Relaxed structures from a DFT study of interstitial C in HfO2 (P42/nmc)

They can include metastable forms and reference structures, such as a clean host or a free molecule. Learned potentials proposed many of the starting structures, and made any amorphous part.

A periodic cell (CHf20O40, charge +2), relaxed in r2SCAN:
61
Lattice="3.5764 7.1528 -5.2019 3.5764 7.1528 5.2019 7.1528 -3.5764 -5.2019" pbc="T T T"
O 9.601 2.653 -7.939
O 7.949 4.506 -7.582
Hf 9.728 4.441 -6.555
Hf 6.183 4.412 -6.531
O 5.773 6.36 -5.831
O 6.26 2.657 -5.475
O 9.911 6.128 -5.367
O 13.442 9.805 -5.38
O 9.824 2.759 -5.349
O 7.867 4.581 -5.001
O 8.23 7.984 -5.03
O 8.068 0.972 -4.885
O 4.468 4.408 -4.86
O 11.634 7.989 -4.885
C 5.812 7.372 -4.816
O 4.493 7.941 -4.655
Hf 4.571 2.572 -3.969
Hf 8.037 -0.766 -3.872
Hf 8.014 2.813 -3.922
Hf 8.286 6.277 -3.872
Hf 7.962 9.752 -3.925
Hf 11.47 9.784 -3.891
Hf 11.748 6.193 -3.816
Hf 4.142 6.082 -3.735
O 6.193 6.715 -3.627
O 6.279 2.834 -2.854
O 6.3 -1.007 -2.805
O 2.833 2.745 -2.832
O 9.76 2.83 -2.788
O 9.933 6.24 -2.781
O 6.217 9.699 -2.84
O 9.74 9.854 -2.834
O 4.652 0.882 -2.441
O 7.991 4.669 -2.386
O 8.064 7.951 -2.39
O 8.07 0.839 -2.32
O 11.612 7.993 -2.266
O 7.949 11.656 -2.31
O 4.495 4.734 -2.209
O 4.404 7.749 -2.128
Hf 2.854 1.012 -1.479
Hf 9.793 4.449 -1.317
Hf 9.81 7.977 -1.29
Hf 6.214 8.061 -1.284
Hf 6.319 0.759 -1.227
Hf 6.259 4.351 -1.226
Hf 2.644 4.537 -1.208
Hf 6.244 11.605 -1.206
O 6.482 6.215 -0.548
O 6.312 2.597 -0.24
O 2.706 2.747 -0.237
O 9.944 6.202 -0.198
O 6.304 9.821 -0.235
O 8.076 4.387 0.227
O 8.123 7.995 0.206
O 4.555 4.465 0.338
O 4.726 7.994 0.418
Hf 8.063 6.19 1.23
Hf 4.404 6.246 1.379
O 6.281 6.321 2.15
O 4.506 8.152 2.984

A periodic cell (CHf20O40, charge +4), relaxed in r2SCAN:
61
Lattice="3.5764 7.1528 -5.2019 3.5764 7.1528 5.2019 7.1528 -3.5764 -5.2019" pbc="T T T"
O 9.596 2.735 -7.918
O 7.946 4.588 -7.534
Hf 9.78 4.525 -6.466
Hf 6.219 4.351 -6.446
O 6.247 6.346 -5.792
O 6.263 2.627 -5.388
O 9.831 2.718 -5.38
O 13.563 9.925 -5.355
O 9.73 6.4 -5.345
O 11.711 8.117 -4.996
O 8.024 0.896 -4.941
O 4.519 4.465 -4.912
O 8.026 4.478 -4.94
O 5.048 7.899 -4.78
O 7.414 7.905 -4.781
C 6.224 7.168 -4.654
Hf 4.583 2.59 -3.951
Hf 8.091 -0.853 -3.872
Hf 8.054 2.686 -3.928
Hf 11.697 6.341 -3.939
Hf 7.994 9.918 -3.864
Hf 8.323 6.161 -3.767
Hf 11.443 9.791 -3.805
Hf 4.134 6.139 -3.721
O 6.228 6.438 -3.494
O 2.743 2.709 -2.94
O 6.302 -0.915 -2.779
O 6.336 2.729 -2.755
O 9.773 2.742 -2.789
O 6.272 9.708 -2.84
O 9.985 6.206 -2.736
O 9.742 9.831 -2.728
O 8.155 0.808 -2.398
O 4.588 0.977 -2.351
O 11.591 8.02 -2.354
O 8.046 11.66 -2.353
O 4.444 4.637 -2.305
O 7.963 4.661 -2.332
O 8.086 7.841 -2.314
O 4.402 7.889 -2.326
Hf 2.718 1.087 -1.629
Hf 6.392 0.863 -1.419
Hf 9.756 4.418 -1.388
Hf 6.237 8.086 -1.329
Hf 6.165 4.323 -1.156
Hf 2.615 4.547 -1.245
Hf 9.826 7.909 -1.218
Hf 6.338 11.679 -1.224
O 6.206 6.244 -0.565
O 2.677 2.77 -0.322
O 6.344 9.837 -0.267
O 6.007 2.453 -0.125
O 9.997 6.039 -0.142
O 7.873 4.351 0.25
O 4.413 8.152 0.237
O 4.518 4.502 0.307
O 8.165 7.949 0.262
Hf 8.083 6.154 1.304
Hf 4.427 6.364 1.28
O 6.279 6.536 2.06
O 4.435 8.021 2.877

A periodic cell (CHf20O40), relaxed in r2SCAN:
61
Lattice="3.5764 7.1528 -5.2019 3.5764 7.1528 5.2019 7.1528 -3.5764 -5.2019" pbc="T T T"
O 9.911 2.496 -8.215
O 8.129 4.505 -7.492
Hf 6.35 4.538 -6.498
Hf 9.825 4.639 -6.413
O 9.821 2.719 -5.564
O 9.528 6.445 -5.473
O 6.164 2.813 -5.429
O 6.278 6.285 -5.402
O 11.624 7.955 -5.01
O 7.942 0.969 -4.947
O 8.051 4.476 -4.897
O 4.343 4.621 -4.852
O 7.568 8.255 -4.626
Hf 8.068 -1.005 -4.118
Hf 11.718 9.783 -3.973
Hf 8.138 2.694 -3.89
Hf 4.535 2.774 -3.898
Hf 11.66 6.277 -3.868
Hf 4.642 6.435 -3.86
Hf 8.025 6.257 -3.802
C 6.343 8.303 -3.816
Hf 8.342 10.046 -3.834
O 6.404 9.602 -3.127
O 2.713 2.609 -3
O 9.86 6.027 -2.961
O 6.32 -0.857 -2.875
O 6.358 2.508 -2.878
O 9.935 2.703 -2.936
O 9.985 9.871 -2.765
O 6.244 5.941 -2.707
O 8.261 0.746 -2.422
O 4.411 8.023 -2.355
O 11.589 7.987 -2.393
O 8.027 4.382 -2.298
O 8.075 11.485 -2.275
O 4.489 0.843 -2.154
O 4.504 4.169 -2.204
O 8.224 7.846 -2.232
Hf 6.451 0.886 -1.476
Hf 6.334 8.016 -1.485
Hf 2.683 4.544 -1.417
Hf 9.883 4.48 -1.443
Hf 2.693 0.941 -1.284
Hf 6.283 4.489 -1.194
Hf 6.318 11.67 -1.211
Hf 9.893 8.139 -1.133
O 2.331 2.777 -0.507
O 9.422 2.715 -0.441
O 6.359 9.788 -0.426
O 9.813 6.245 -0.309
O 6.162 2.549 -0.202
O 6.203 6.378 -0.236
O 0.514 0.761 0.101
O 4.316 8.171 0.218
O 4.51 4.544 0.308
O 7.794 4.496 0.385
O 8.183 8.067 0.398
Hf 4.544 6.42 1.23
Hf 8.077 6.284 1.355
O 6.263 6.2 2.363
O 4.554 8.005 2.784

A periodic cell (CHf20O40, charge +1, atomic moments summing to 0.7 μB), relaxed in r2SCAN:
61
Lattice="3.5764 7.1528 -5.2019 3.5764 7.1528 5.2019 7.1528 -3.5764 -5.2019" pbc="T T T"
O 9.962 2.627 -8.104
O 8.115 4.488 -7.488
Hf 6.314 4.522 -6.504
Hf 9.885 4.568 -6.482
O 9.865 2.738 -5.479
O 6.09 2.766 -5.482
O 6.251 6.275 -5.462
O 9.664 6.374 -5.457
O 13.145 9.94 -5.537
O 7.944 1.02 -4.976
O 11.656 8.042 -5.006
O 8.008 4.46 -4.901
O 4.348 4.64 -4.856
O 7.629 8.187 -4.664
Hf 7.977 -0.819 -4.084
Hf 8.132 2.723 -3.871
Hf 4.509 2.791 -3.936
Hf 11.629 6.318 -3.909
Hf 4.692 6.496 -3.884
C 6.436 8.207 -3.913
Hf 11.786 9.841 -3.913
Hf 8.335 10.019 -3.857
Hf 8.032 6.185 -3.798
O 6.381 9.436 -3.234
O 2.686 2.508 -3.033
O 6.29 -0.884 -2.893
O 6.35 2.475 -2.909
O 9.898 2.607 -2.869
O 9.86 6.154 -2.894
O 9.994 9.828 -2.816
O 6.264 5.916 -2.736
O 8.251 0.654 -2.421
O 11.67 8.02 -2.397
O 8.062 4.378 -2.308
O 4.501 8.035 -2.315
O 8.049 11.412 -2.292
O 4.487 4.136 -2.228
O 8.148 7.902 -2.21
O 4.485 0.753 -2.145
Hf 6.425 0.863 -1.457
Hf 2.651 0.95 -1.362
Hf 2.73 4.553 -1.356
Hf 9.876 4.551 -1.351
Hf 6.341 8.049 -1.271
Hf 9.911 8.146 -1.261
Hf 6.267 4.464 -1.214
Hf 6.327 11.756 -1.209
O 2.365 2.769 -0.492
O 6.343 9.868 -0.441
O 9.804 6.328 -0.279
O 6.126 2.553 -0.249
O 6.159 6.307 -0.234
O 0.609 0.913 0.153
O 4.408 8.161 0.224
O 4.465 4.516 0.289
O 7.839 4.503 0.352
O 7.974 8.056 0.386
Hf 4.48 6.394 1.234
Hf 8.013 6.292 1.373
O 6.206 6.173 2.352
O 4.466 7.977 2.797

A periodic cell (CHf20O40, charge +3, atomic moments summing to 0.7 μB), relaxed in r2SCAN:
61
Lattice="3.5764 7.1528 -5.2019 3.5764 7.1528 5.2019 7.1528 -3.5764 -5.2019" pbc="T T T"
O 9.528 2.649 -7.856
O 7.92 4.548 -7.592
Hf 6.183 4.35 -6.503
Hf 9.7 4.474 -6.534
O 5.992 6.396 -5.866
O 6.283 2.618 -5.445
O 9.894 6.188 -5.371
O 9.845 2.781 -5.316
O 13.451 9.853 -5.305
O 8.11 7.982 -5.074
O 7.912 4.552 -5.009
O 11.644 8.035 -4.875
O 8.125 0.954 -4.841
O 4.564 4.48 -4.845
C 5.818 7.178 -4.777
O 4.648 7.888 -4.722
Hf 4.585 2.593 -4.002
Hf 8.023 2.803 -3.901
Hf 8.298 6.266 -3.891
Hf 7.972 9.741 -3.943
Hf 11.45 9.825 -3.889
Hf 8.046 -0.789 -3.842
Hf 11.731 6.239 -3.835
Hf 4.072 6.089 -3.63
O 6.189 6.594 -3.616
O 2.829 2.718 -2.884
O 6.237 9.671 -2.855
O 6.286 -1.001 -2.806
O 6.288 2.805 -2.819
O 9.926 6.205 -2.784
O 9.735 9.831 -2.792
O 9.749 2.789 -2.74
O 4.656 0.91 -2.489
O 7.98 4.66 -2.399
O 8.06 7.909 -2.421
O 8.079 0.798 -2.291
O 7.985 11.714 -2.283
O 4.449 4.701 -2.193
O 4.38 7.765 -2.189
O 11.607 7.918 -2.234
Hf 2.864 1.066 -1.588
Hf 6.307 0.803 -1.259
Hf 9.772 4.458 -1.344
Hf 9.792 7.946 -1.301
Hf 6.21 8.096 -1.271
Hf 6.236 4.356 -1.22
Hf 6.263 11.681 -1.202
Hf 2.61 4.54 -1.138
O 6.42 6.227 -0.581
O 2.7 2.683 -0.26
O 6.36 9.88 -0.254
O 6.251 2.595 -0.2
O 9.977 6.17 -0.187
O 8.025 4.399 0.207
O 8.108 7.997 0.166
O 4.517 4.465 0.359
O 4.7 8.051 0.365
Hf 8.061 6.206 1.224
Hf 4.404 6.287 1.373
O 6.287 6.446 2.09
O 4.493 8.113 2.96

A periodic cell (CHf20O40, charge +4), relaxed in r2SCAN:
61
Lattice="3.5764 7.1528 -5.2019 3.5764 7.1528 5.2019 7.1528 -3.5764 -5.2019" pbc="T T T"
O 9.709 2.613 -7.963
O 8.067 4.552 -7.621
Hf 6.265 4.435 -6.516
Hf 9.81 4.463 -6.491
O 6.548 6.185 -5.657
O 9.712 6.348 -5.453
O 6.179 2.696 -5.389
O 9.918 2.66 -5.395
O 13.612 10.073 -5.32
O 7.984 1.02 -5.055
O 8.114 4.339 -5.051
O 11.724 8.136 -5.063
O 4.468 4.523 -4.925
O 5.088 7.953 -4.663
O 7.433 8.136 -4.662
Hf 7.99 -0.722 -4.085
Hf 8.109 6.082 -4.083
Hf 4.562 2.629 -3.935
Hf 8.055 2.678 -3.919
Hf 11.674 6.339 -3.875
C 6.26 8.045 -3.907
Hf 11.627 9.834 -3.895
Hf 4.296 6.197 -3.731
Hf 8.223 9.89 -3.728
O 6.351 6.872 -3.152
O 6.168 9.219 -3.15
O 2.76 2.662 -2.964
O 6.317 -0.884 -2.886
O 9.779 6.26 -2.887
O 6.355 2.582 -2.751
O 9.755 2.784 -2.756
O 9.967 9.899 -2.758
O 8.288 0.699 -2.498
O 7.815 4.67 -2.493
O 4.568 4.591 -2.363
O 11.607 7.965 -2.423
O 7.961 11.5 -2.363
O 4.547 0.876 -2.241
O 4.399 7.76 -2.158
O 8.121 8.336 -2.153
Hf 6.452 0.804 -1.488
Hf 2.685 0.892 -1.455
Hf 9.651 4.56 -1.494
Hf 2.682 4.496 -1.324
Hf 9.867 8.047 -1.293
Hf 6.26 8.048 -1.159
Hf 6.174 4.283 -1.12
Hf 6.354 11.812 -1.117
O 2.395 2.753 -0.455
O 6.217 6.186 -0.366
O 6.28 9.907 -0.372
O 9.96 6.165 -0.249
O 6.064 2.449 -0.114
O 7.947 4.384 0.145
O 4.474 4.407 0.274
O 4.492 8.119 0.35
O 8.012 7.97 0.354
Hf 8.005 6.171 1.329
Hf 4.393 6.299 1.254
O 6.188 6.294 2.24
O 4.402 8.093 2.957

A periodic cell (CHf20O40, charge +2), relaxed in r2SCAN:
61
Lattice="3.5764 7.1528 -5.2019 3.5764 7.1528 5.2019 7.1528 -3.5764 -5.2019" pbc="T T T"
O 9.983 2.819 -7.917
O 8.174 4.5 -7.555
Hf 6.338 4.47 -6.568
Hf 9.904 4.362 -6.376
O 10.004 6.505 -5.773
O 6.658 2.687 -5.711
O 9.746 2.587 -5.421
O 6.243 6.128 -5.316
O 13.327 9.676 -5.302
O 11.034 8.328 -5.112
O 8.065 0.738 -4.992
O 4.528 4.35 -5.027
O 8.3 4.583 -4.898
C 10.82 7.066 -4.921
O 7.991 7.892 -4.887
O 4.417 7.981 -4.715
Hf 8.125 2.647 -4.026
Hf 8.12 9.747 -3.998
Hf 4.484 6.108 -3.934
Hf 4.326 2.703 -3.848
Hf 8.17 -0.963 -3.749
Hf 7.936 6.217 -3.713
Hf 11.792 9.935 -3.709
Hf 11.741 5.909 -3.412
O 6.239 2.531 -3.213
O 6.287 -0.663 -3.06
O 9.89 9.903 -3.037
O 9.848 2.726 -2.778
O 9.8 6.076 -2.8
O 6.161 6.363 -2.706
O 6.415 9.846 -2.707
O 2.779 2.601 -2.529
O 4.375 0.811 -2.422
O 8.174 0.941 -2.394
O 4.448 4.469 -2.412
O 11.712 7.998 -2.435
O 7.877 4.399 -2.316
O 8.124 8.017 -2.341
O 8.106 11.665 -2.34
O 4.509 8.379 -2.066
Hf 6.234 1.127 -1.742
Hf 6.38 11.589 -1.357
Hf 9.91 7.987 -1.29
Hf 2.703 4.34 -1.157
Hf 9.663 4.372 -1.246
Hf 6.147 4.617 -1.21
Hf 6.355 8.151 -1.244
Hf 2.792 0.771 -1.108
O 5.724 2.747 -0.624
O 9.606 6.193 -0.347
O 2.714 2.584 -0.07
O 6.255 6.368 -0.143
O 6.119 9.913 -0.016
O 8.082 8.179 0.201
O 7.927 4.379 0.255
O 4.405 4.527 0.294
O 4.279 7.989 0.481
Hf 8.077 6.311 1.254
Hf 4.512 6.201 1.443
O 6.305 6.197 2.427
O 4.495 7.913 3.155

A periodic cell (CHf20O40, charge +1, atomic moments summing to 0.7 μB), relaxed in r2SCAN:
61
Lattice="3.5764 7.1528 -5.2019 3.5764 7.1528 5.2019 7.1528 -3.5764 -5.2019" pbc="T T T"
O 9.881 2.687 -7.976
O 7.932 4.386 -7.521
Hf 9.743 4.452 -6.568
Hf 6.176 4.558 -6.34
O 6.15 2.636 -5.665
O 9.755 6.21 -5.508
O 9.697 2.845 -5.387
O 6.267 6.382 -5.382
O 13.491 9.694 -5.374
O 8.12 8.133 -5.025
O 8.007 0.949 -4.924
O 7.863 4.512 -4.889
O 11.835 7.868 -4.898
O 4.678 4.48 -4.725
Hf 7.912 -0.857 -3.966
Hf 4.464 2.572 -4.016
Hf 8.116 6.326 -3.951
Hf 8.077 2.726 -3.871
Hf 11.87 9.694 -3.947
Hf 11.684 6.22 -3.795
Hf 4.547 6.262 -3.754
Hf 7.703 9.865 -3.825
O 9.803 10.026 -3.696
O 6.211 2.771 -2.972
O 6.155 -0.927 -2.886
O 9.867 6.451 -2.937
O 2.728 2.797 -2.794
O 6.384 6.318 -2.783
O 6.006 9.76 -2.755
O 9.829 2.64 -2.729
O 4.374 0.855 -2.421
O 7.95 0.867 -2.371
O 8.2 4.528 -2.381
O 8.052 8.229 -2.369
O 11.569 8.27 -2.32
O 4.438 7.919 -2.214
O 8.006 11.347 -2.168
O 4.488 4.678 -2.086
Hf 6.374 4.529 -1.471
Hf 6.136 0.733 -1.425
Hf 2.66 0.939 -1.265
Hf 9.811 7.945 -1.301
Hf 6.25 7.998 -1.25
Hf 6.141 11.518 -1.314
Hf 9.869 4.336 -1.168
Hf 2.664 4.561 -1.188
O 6.939 2.518 -0.6
O 10.002 6.216 -0.343
O 6.46 9.774 -0.251
O 2.561 2.651 -0.198
O 6.208 6.148 -0.162
C 6.012 3.174 0.182
O 8.076 7.866 0.236
O 8.278 4.451 0.299
O 4.577 8.08 0.336
O 0.823 0.847 0.366
O 3.849 4.57 0.574
Hf 7.856 6.128 1.345
Hf 4.398 6.313 1.336
O 6.126 6.163 2.442
O 4.46 8.096 2.915

A periodic cell (CHf20O40, charge +1, atomic moments summing to 0.7 μB), relaxed in r2SCAN:
61
Lattice="3.5764 7.1528 -5.2019 3.5764 7.1528 5.2019 7.1528 -3.5764 -5.2019" pbc="T T T"
O 9.94 2.802 -8.084
O 8.048 4.497 -7.371
Hf 6.188 4.493 -6.583
Hf 9.916 4.548 -6.593
O 6.583 2.775 -5.559
O 9.675 2.802 -5.477
O 6.401 6.241 -5.466
O 9.605 6.282 -5.532
O 13.493 9.754 -5.407
O 8.071 0.78 -5.044
O 4.611 4.436 -4.97
O 11.515 8.137 -5.027
O 7.99 8.218 -5.031
O 8.097 4.516 -3.957
Hf 11.626 6.376 -3.974
Hf 8.059 10 -3.971
Hf 8.034 -0.943 -3.918
Hf 7.987 2.41 -3.906
Hf 4.393 2.7 -3.925
Hf 4.542 6.189 -3.929
Hf 8.077 6.616 -3.892
Hf 11.685 9.859 -3.853
O 6.232 -0.931 -2.953
O 6.137 2.379 -3.027
O 9.923 6.71 -3.01
O 9.852 9.896 -2.952
O 9.853 2.506 -2.912
O 2.638 2.688 -2.907
O 6.255 9.885 -2.946
O 6.255 6.376 -2.836
C 8.262 4.685 -2.6
O 4.367 0.798 -2.374
O 7.994 0.812 -2.408
O 4.508 4.485 -2.379
O 4.525 8.181 -2.363
O 8.051 8.175 -2.392
O 11.736 8.236 -2.385
O 8.021 11.537 -2.364
O 7.925 3.551 -1.914
Hf 6.298 8.146 -1.362
Hf 9.912 8.098 -1.367
Hf 6.205 11.649 -1.411
Hf 2.646 0.924 -1.308
Hf 6.164 0.988 -1.345
Hf 2.698 4.57 -1.293
Hf 6.189 4.622 -1.191
Hf 9.888 4.42 -1.118
O 2.724 2.751 -0.35
O 6.066 2.784 -0.339
O 9.847 6.274 -0.345
O 6.237 9.909 -0.297
O 6.3 6.408 -0.237
O 0.949 0.857 0.232
O 4.462 4.663 0.21
O 8.127 8.141 0.182
O 4.388 8.158 0.22
O 8.043 4.526 0.368
Hf 4.406 6.431 1.296
Hf 8.005 6.372 1.299
O 6.17 6.245 2.316
O 4.378 8.078 2.844

A periodic cell (CHf20O40), relaxed in r2SCAN:
61
Lattice="3.5764 7.1528 -5.2019 3.5764 7.1528 5.2019 7.1528 -3.5764 -5.2019" pbc="T T T"
O 9.749 2.55 -8.106
O 7.939 4.321 -7.604
O 8.048 0.872 -6.568
Hf 9.693 4.415 -6.583
Hf 6.234 4.559 -6.52
O 5.934 2.802 -5.645
O 10.019 2.75 -5.49
O 9.92 6.121 -5.469
O 6.255 6.321 -5.521
O 13.316 9.907 -5.526
C 8.243 0.732 -5.115
O 8.018 4.419 -5.018
O 4.359 4.595 -4.992
O 8.216 7.931 -4.973
O 11.552 8.037 -4.781
O 7.005 0.985 -4.45
Hf 4.543 2.798 -3.952
Hf 11.678 6.192 -3.972
Hf 8.037 9.753 -3.968
Hf 11.576 9.905 -4.008
Hf 8.153 2.648 -3.92
Hf 8.11 6.213 -3.893
Hf 4.449 6.308 -3.896
Hf 7.916 -0.909 -3.787
O 6.333 2.971 -3.001
O 6.279 6.232 -2.975
O 9.869 9.511 -2.983
O 6.217 9.816 -2.967
O 9.93 2.634 -2.884
O 2.677 2.918 -2.939
O 9.927 6.425 -2.878
O 6.104 -0.996 -2.796
O 4.542 1.022 -2.42
O 4.572 4.558 -2.42
O 8.207 4.56 -2.396
O 4.385 7.967 -2.354
O 7.908 8.016 -2.429
O 8.104 11.546 -2.425
O 8.05 0.891 -2.233
Hf 2.77 0.9 -1.388
Hf 6.388 4.462 -1.413
Hf 2.963 4.465 -1.271
Hf 9.952 4.523 -1.326
Hf 6.169 8.08 -1.329
Hf 9.56 8.092 -1.295
Hf 6.333 11.672 -1.345
Hf 6.258 0.802 -1.222
O 3.096 2.595 -0.421
O 6.287 2.668 -0.396
O 6.271 6.265 -0.37
O 6.198 9.897 -0.37
O 9.624 6.219 -0.306
O 0.863 0.965 0.239
O 4.55 4.461 0.22
O 7.901 4.5 0.224
O 7.917 8.111 0.196
O 4.66 8.026 0.272
Hf 4.528 6.231 1.21
Hf 8.019 6.32 1.169
O 6.294 6.294 2.295
O 4.541 8.126 2.827

A periodic cell (CHf20O40), relaxed in r2SCAN:
61
Lattice="3.5764 7.1528 -5.2019 3.5764 7.1528 5.2019 7.1528 -3.5764 -5.2019" pbc="T T T"
O 9.844 2.522 -7.994
O 8.273 4.513 -7.64
Hf 6.468 4.501 -6.626
Hf 9.919 4.337 -6.374
O 10.085 6.254 -5.735
O 6.451 2.775 -5.558
O 9.771 2.529 -5.453
O 13.523 9.856 -5.386
O 6.211 6.104 -5.344
O 7.98 0.83 -5.093
O 8.202 4.522 -5.004
O 8.078 7.866 -4.974
O 11.612 8.159 -5.016
O 4.296 4.205 -4.896
O 7.32 -2.152 -4.816
C 4.751 7.95 -4.224
Hf 11.554 6.318 -4.098
Hf 8.133 9.717 -4.053
Hf 8.066 2.701 -3.956
Hf 11.704 9.848 -3.919
Hf 8.283 -0.668 -3.752
Hf 4.452 5.856 -3.829
Hf 7.928 6.178 -3.799
Hf 4.388 2.578 -3.711
O 6.3 -0.471 -3.152
O 9.82 5.957 -3.101
O 6.268 2.52 -2.998
O 2.528 2.682 -2.878
O 9.837 2.777 -2.876
O 9.855 9.947 -2.916
O 6.537 10.071 -2.812
O 6.181 6.181 -2.706
O 8.039 8.035 -2.451
O 11.47 8 -2.459
O 8.19 0.986 -2.391
O 7.903 4.362 -2.401
O 4.428 0.999 -2.29
O 4.465 8.224 -2.313
O 4.439 4.324 -2.231
O 8.176 11.947 -2.121
Hf 6.335 0.893 -1.458
Hf 2.486 4.379 -1.374
Hf 9.75 4.46 -1.404
Hf 6.298 8.056 -1.292
Hf 9.778 8.171 -1.311
Hf 6.371 11.644 -1.266
Hf 2.775 0.777 -1.197
Hf 6.213 4.523 -1.155
O 9.272 6.344 -0.673
O 6.132 2.632 -0.365
O 5.985 9.809 -0.36
O 2.796 2.676 -0.255
O 6.303 6.334 -0.19
O 7.961 4.403 0.21
O 7.977 8.206 0.201
O 4.666 4.497 0.444
O 4.392 7.948 0.355
Hf 8.156 6.276 1.137
Hf 4.579 6.243 1.498
O 6.456 6.288 2.386
O 4.534 7.849 3.166

A periodic cell (CHf20O40), relaxed in r2SCAN:
61
Lattice="3.5764 7.1528 -5.2019 3.5764 7.1528 5.2019 7.1528 -3.5764 -5.2019" pbc="T T T"
O 9.853 2.724 -7.997
O 7.933 4.462 -7.493
Hf 9.751 4.477 -6.567
Hf 6.162 4.538 -6.349
O 6.154 2.627 -5.664
O 9.762 6.236 -5.514
O 9.696 2.851 -5.396
O 6.22 6.338 -5.389
O 13.526 9.675 -5.386
O 8.042 8.054 -4.997
O 8.013 0.955 -4.919
O 7.862 4.494 -4.875
O 11.866 7.857 -4.897
O 4.683 4.448 -4.696
Hf 7.922 -0.857 -3.953
Hf 4.458 2.54 -4.021
Hf 11.835 9.693 -3.976
Hf 8.076 2.711 -3.859
Hf 8.1 6.284 -3.933
Hf 7.769 9.822 -3.863
Hf 4.529 6.242 -3.756
Hf 11.68 6.215 -3.801
O 9.812 10.058 -3.657
O 6.199 2.743 -2.958
O 9.864 6.462 -2.951
O 6.154 -0.892 -2.897
O 2.73 2.824 -2.818
O 6.377 6.35 -2.79
O 6.024 9.767 -2.781
O 9.828 2.645 -2.735
O 4.345 0.871 -2.409
O 7.95 0.87 -2.369
O 8.204 4.54 -2.365
O 8.063 8.232 -2.351
O 11.567 8.272 -2.324
O 4.432 7.945 -2.224
O 8.004 11.358 -2.16
O 4.48 4.742 -2.071
Hf 6.113 0.81 -1.399
Hf 6.365 4.493 -1.429
Hf 9.818 7.942 -1.303
Hf 6.25 7.988 -1.278
Hf 6.141 11.494 -1.332
Hf 2.636 0.913 -1.237
Hf 9.876 4.322 -1.162
Hf 2.664 4.557 -1.192
O 6.996 2.508 -0.604
O 10.064 6.211 -0.377
O 6.473 9.751 -0.264
O 2.552 2.654 -0.231
O 6.216 6.176 -0.16
C 5.972 3.214 0.154
O 8.112 7.844 0.245
O 8.349 4.464 0.327
O 4.558 8.079 0.325
O 0.847 0.843 0.366
O 3.832 4.562 0.58
Hf 4.395 6.297 1.318
Hf 7.848 6.114 1.371
O 6.103 6.169 2.44
O 4.458 8.108 2.908

A periodic cell (CHf20O40, charge +1, atomic moments summing to 0.7 μB), relaxed in r2SCAN:
61
Lattice="3.5764 7.1528 -5.2019 3.5764 7.1528 5.2019 7.1528 -3.5764 -5.2019" pbc="T T T"
O 9.759 2.551 -8.082
O 7.953 4.337 -7.606
O 8.053 0.86 -6.552
Hf 9.699 4.394 -6.562
Hf 6.231 4.56 -6.528
O 5.895 2.804 -5.666
O 9.955 2.705 -5.457
O 9.905 6.128 -5.473
O 6.244 6.319 -5.516
O 13.337 9.905 -5.504
C 8.214 0.732 -5.187
O 8.011 4.42 -5.008
O 4.355 4.588 -4.998
O 8.203 7.942 -4.996
O 11.568 8.032 -4.788
O 7.066 1.03 -4.522
Hf 4.521 2.779 -3.97
Hf 11.663 6.179 -3.979
Hf 8.047 9.761 -3.974
Hf 11.59 9.904 -4.015
Hf 8.103 6.239 -3.907
Hf 4.451 6.293 -3.907
Hf 8.157 2.754 -3.799
Hf 7.941 -0.945 -3.744
O 6.317 2.934 -2.99
O 6.282 6.216 -2.964
O 9.879 9.501 -2.986
O 9.951 2.651 -2.852
O 2.668 2.919 -2.935
O 9.91 6.436 -2.877
O 6.223 9.833 -2.948
O 6.134 -0.971 -2.804
O 7.883 8.022 -2.457
O 4.539 1.022 -2.432
O 4.586 4.547 -2.44
O 8.209 4.495 -2.413
O 4.388 8.003 -2.365
O 8.102 11.551 -2.439
O 8.058 0.913 -2.248
Hf 2.775 0.9 -1.395
Hf 6.382 4.464 -1.399
Hf 2.995 4.441 -1.292
Hf 9.96 4.526 -1.3
Hf 6.166 8.068 -1.314
Hf 9.522 8.102 -1.322
Hf 6.334 11.665 -1.329
Hf 6.263 0.811 -1.234
O 3.059 2.595 -0.399
O 6.297 2.67 -0.388
O 6.272 6.259 -0.358
O 6.198 9.878 -0.354
O 9.652 6.242 -0.301
O 4.559 4.459 0.196
O 7.939 4.503 0.207
O 7.923 8.095 0.181
O 0.86 0.973 0.254
O 4.61 8.006 0.254
Hf 4.532 6.217 1.22
Hf 8.028 6.31 1.175
O 6.295 6.297 2.295
O 4.539 8.144 2.833

A periodic cell (CHf20O40, charge +3, atomic moments summing to 0.8 μB), relaxed in r2SCAN:
61
Lattice="3.5764 7.1528 -5.2019 3.5764 7.1528 5.2019 7.1528 -3.5764 -5.2019" pbc="T T T"
O 9.862 2.71 -7.886
O 8.113 4.443 -7.534
Hf 6.343 4.48 -6.486
Hf 9.868 4.309 -6.406
O 9.862 6.364 -5.819
O 6.338 2.704 -5.474
O 9.826 2.593 -5.349
O 6.223 6.217 -5.334
O 13.202 9.585 -5.284
O 4.488 4.44 -4.969
O 8.009 7.957 -4.969
O 8.048 0.834 -4.942
O 8.157 4.502 -4.921
O 10.99 8.073 -4.884
C 10.411 6.875 -4.716
Hf 8.191 2.63 -3.935
Hf 4.574 2.706 -3.919
Hf 8.112 9.727 -3.945
Hf 8.148 -0.965 -3.807
Hf 4.39 6.149 -3.846
Hf 7.784 6.229 -3.814
Hf 11.694 9.881 -3.744
O 9.88 6.523 -3.52
O 6.29 -0.652 -3.156
O 6.361 2.714 -2.937
O 9.866 9.778 -2.857
O 9.904 2.757 -2.721
O 6.104 6.381 -2.747
O 6.384 9.826 -2.727
O 2.955 2.638 -2.618
O 4.506 0.856 -2.43
O 11.726 7.901 -2.356
O 8.067 7.951 -2.36
O 8.186 0.94 -2.338
O 4.501 4.506 -2.329
O 8.066 4.656 -2.315
O 8.147 11.659 -2.322
O 4.453 8.279 -2.165
Hf 6.306 1.095 -1.596
Hf 6.269 4.543 -1.27
Hf 6.293 8.088 -1.252
Hf 9.887 8.096 -1.316
Hf 6.402 11.534 -1.334
Hf 2.872 0.814 -1.239
Hf 2.736 4.343 -1.173
Hf 9.78 4.292 -1.112
O 9.661 6.241 -0.621
O 6.021 2.75 -0.401
O 6.252 6.275 -0.181
O 2.633 2.557 -0.112
O 6.137 9.897 -0.063
O 8.019 8.134 0.204
O 4.389 4.436 0.322
O 8.042 4.41 0.299
O 4.391 7.983 0.424
O 0.581 0.81 0.455
Hf 8.069 6.321 1.218
Hf 4.522 6.159 1.376
Hf 4.816 9.538 1.665
O 6.312 6.297 2.416
O 4.505 8.149 3.095
